Relaxed structures: Ti16Al15Ge

A second Ge atom was put on Al sites at different distances from the first, in Ge-doped TiAl. All runs used one cell of 32 atoms, in which the atoms and the lattice relaxed.

Ti16Al15Ge (I4/mmm), relaxed in r2SCAN:
{"group": "I4/mmm", "cell": {"a": 11.235, "c": 8.108}, "sites": [["Al", "2b", 0, 0, 0.5], ["Al", "4c", 0, 0.5, 0], ["Al", "8h", 0.2484, 0.2484, 0.5], ["Al", "8i", 0, 0.2538, 0], ["Al", "8j", 0, 0.2487, 0.5], ["Ge", "2a", 0, 0, 0], ["Ti", "16k", 0.1255, 0.3745, 0.25], ["Ti", "16m", 0.1243, 0.1243, 0.2454]]}

Ti16Al15Ge (I4/mmm), relaxed in PBEsol:
{"group": "I4/mmm", "cell": {"a": 11.173, "c": 8.053}, "sites": [["Al", "2a", 0, 0, 0], ["Al", "4c", 0, 0.5, 0], ["Al", "8h", 0.2483, 0.2483, 0], ["Al", "8i", 0, 0.2485, 0], ["Al", "8j", 0, 0.2538, 0.5], ["Ge", "2b", 0, 0, 0.5], ["Ti", "16k", 0.1256, 0.3744, 0.25], ["Ti", "16m", 0.1242, 0.1242, 0.2557]]}

Ti8Al7Ge (Immm), close pair, relaxed in r2SCAN:
{"group": "Immm", "cell": {"a": 8.084, "b": 11.228, "c": 11.241}, "sites": [["Al", "4i", 0, 0, 0.3782], ["Al", "4j", 0, 0.5, 0.1258], ["Al", "4j", 0, 0.5, 0.3768], ["Al", "8l", 0, 0.2531, 0.3769], ["Al", "8l", 0, 0.2552, 0.1269], ["Ge", "4i", 0, 0, 0.1342], ["Ti", "8n", 0.2377, 0.1229, 0], ["Ti", "8n", 0.2496, 0.1262, 0.5], ["Ti", "16o", 0.247, 0.125, 0.2492]]}

Ti8Al7Ge (Immm), close pair, relaxed in PBEsol:
{"group": "Immm", "cell": {"a": 8.018, "b": 11.172, "c": 11.183}, "sites": [["Al", "4i", 0, 0, 0.1259], ["Al", "4i", 0, 0, 0.3769], ["Al", "4j", 0, 0.5, 0.378], ["Al", "8l", 0, 0.2447, 0.127], ["Al", "8l", 0, 0.2466, 0.3769], ["Ge", "4j", 0, 0.5, 0.1337], ["Ti", "8n", 0.2363, 0.3772, 0], ["Ti", "8n", 0.2492, 0.3737, 0.5], ["Ti", "16o", 0.2463, 0.375, 0.2491]]}

Ti8Al7Ge (Fmmm), middle pair, relaxed in r2SCAN:
{"group": "Fmmm", "cell": {"a": 8.1, "b": 15.863, "c": 15.87}, "sites": [["Al", "8h", 0, 0.124, 0], ["Al", "8h", 0, 0.1288, 0.5], ["Al", "8i", 0, 0, 0.1238], ["Al", "16m", 0, 0.1262, 0.2476], ["Al", "16m", 0, 0.2487, 0.125], ["Ge", "8i", 0, 0, 0.3738], ["Ti", "8d", 0.25, 0, 0.25], ["Ti", "8e", 0.25, 0.25, 0], ["Ti", "8f", 0.25, 0.25, 0.25], ["Ti", "8g", 0.2428, 0, 0.5], ["Ti", "32p", 0.2457, 0.1237, 0.375]]}

Ti8Al7Ge (Fmmm), middle pair, relaxed in PBEsol:
{"group": "Fmmm", "cell": {"a": 8.035, "b": 15.778, "c": 15.791}, "sites": [["Al", "8h", 0, 0.1239, 0.5], ["Al", "8h", 0, 0.1287, 0], ["Al", "8i", 0, 0, 0.3763], ["Al", "16m", 0, 0.126, 0.2525], ["Al", "16m", 0, 0.2485, 0.375], ["Ge", "8i", 0, 0, 0.1264], ["Ti", "8d", 0.25, 0, 0.25], ["Ti", "8e", 0.25, 0.25, 0], ["Ti", "8f", 0.25, 0.25, 0.25], ["Ti", "8g", 0.2413, 0, 0], ["Ti", "32p", 0.2448, 0.1236, 0.1251]]}

Ti8Al7Ge (Imma), far pair, relaxed in r2SCAN:
{"group": "Imma", "cell": {"a": 8.101, "b": 11.214, "c": 11.222}, "sites": [["Al", "4e", 0, 0.25, 0.3786], ["Al", "4e", 0, 0.25, 0.6239], ["Al", "4e", 0, 0.25, 0.871], ["Al", "8h", 0, 0.0002, 0.6235], ["Al", "8h", 0, 0.0021, 0.8733], ["Ge", "4e", 0, 0.25, 0.1263], ["Ti", "8g", 0.25, 0.1239, 0.75], ["Ti", "8g", 0.25, 0.1265, 0.25], ["Ti", "16j", 0.2453, 0.1253, 0.0012]]}

Ti8Al7Ge (Imma), far pair, relaxed in PBEsol:
{"group": "Imma", "cell": {"a": 8.037, "b": 11.156, "c": 11.164}, "sites": [["Al", "4e", 0, 0.25, 0.129], ["Al", "4e", 0, 0.25, 0.3763], ["Al", "4e", 0, 0.25, 0.6215], ["Al", "8h", 0, 0.0001, 0.3767], ["Al", "8h", 0, 0.0019, 0.1268], ["Ge", "4e", 0, 0.25, 0.8733], ["Ti", "8g", 0.25, 0.1238, 0.25], ["Ti", "8g", 0.25, 0.1267, 0.75], ["Ti", "16j", 0.2443, 0.1254, 0.9987]]}
